Tetragonal AgCdSbO4 from first principles

This crystal was modelled from AgZnPO4 (I-4) by replacing P by Sb, then replacing Zn by Cd.

How was it computed?
r2SCAN: meta-GGA DFT (our DFT code), gave the structure
HSE06: hybrid DFT (VASP), at the r2SCAN geometry
PBEsol: plane-wave DFT (our DFT code), relaxed for itself

Computing times, on virtual CPUs of a shared AMD EPYC server
Method | k-points | One run
r2SCAN (our DFT code) | 9×9×9 | 2.3 min on 1 CPU
PBEsol (our DFT code) | 9×9×9 | 77 s on 1 CPU
LAK (VASP) | 9×9×9 | not given
TM (VASP) | 9×9×9 | not given
HSE06 (VASP) | 8×8×8 | not given
One run is the wall time to compute the 7-atom cell from scratch, at fixed geometry with those k-points, plus any analysis of its bands, orbitals and charges, which differs between methods. HSE06 (VASP) takes its exact exchange from every second k-point along each axis.

The cell's proportions changed by 26% as it relaxed. Relaxed with PBEsol (VASP) in place of PBEsol (our DFT code), this cell has proportions that differ by 5%, so its geometry is uncertain. Spin-orbit coupling is left out of the properties listed below, though the crystal holds Sb.

Where are the atoms?
data_AgCdSbO4
_symmetry_space_group_name_H-M 'I-4'
_symmetry_Int_Tables_number 82
_cell_length_a 5.875
_cell_length_b 5.875
_cell_length_c 7.219
_cell_angle_alpha 90
_cell_angle_beta 90
_cell_angle_gamma 90
loop_
_atom_site_label
_atom_site_fract_x
_atom_site_fract_y
_atom_site_fract_z
O1 0.3199 0.2038 0.1114
Sb1 0.5 0 0.25
Cd1 0 0 0.5
Ag1 0 0 0

What does the calculation predict?
Property | r2SCAN | HSE06 | PBEsol
Band gap (eV) | 0.38 | 1.50 | 0.00
Formation energy (eV/atom) | −0.973 | n/a | −0.838
Volume per atom (Å³) | 17.80 | n/a | 17.54
Harmonic-mean electron mass (m_e) | 0.268 | n/a | n/a
Harmonic-mean hole mass (m_e) | 2.50 | n/a | n/a
Highest TO phonon at Γ (cm⁻¹) | 720 | n/a | 682

In r2SCAN the valence edge is mainly Ag d and O p. The hybrid HSE06 in our DFT code has no result, as it relaxes the crystal to another structure. The hybrid HISS in our DFT code has no result, as it relaxes the crystal to another structure.

What is known of its stability?
At 0 K, r2SCAN finds no imaginary vibration at the zone centre, though PBEsol finds a vibration that is very soft or unstable.